Relaxed structures: YTaO4

One point defect at a time was put into YTaO4: O vacancy (3-fold site); Y vacancy; Ta vacancy. The perfect cell has 24 atoms. Its lattice was held, and the atoms relaxed.

A neutral O vacancy (3-fold site) in YTaO4 (P2/c), 24-atom cell, relaxed in PBE (GPAW):
23
Lattice="-4.8326 0 5.0261 5.1357 -5.5348 0.2918 5.1357 5.5348 0.2918" pbc="T T T"
Ta 6.152 -1.659 0.379
Ta 6.168 3.821 0.353
O -0.218 -0.487 0.791
O 4.96 -0.407 1.128
O 2.341 -2.462 1.412
O 2.324 3.112 1.432
O 5.103 2.402 1.636
O 5.072 -3.103 1.66
O 2.423 0.456 1.975
Ta 1.294 -3.9 2.626
Ta 1.203 1.696 2.718
Y 3.765 -1.279 2.867
Y 3.791 4.21 2.895
O -0.053 0.487 3.445
O 5.174 0.477 3.709
O 2.42 -3.156 4.035
O 0.073 3.13 4.011
O -0.013 -2.32 4.143
O 2.452 2.397 4.093
O -2.573 -0.48 4.325
O 2.608 -0.483 4.653
Y -1.236 1.289 5.226
Y 3.968 1.306 5.486
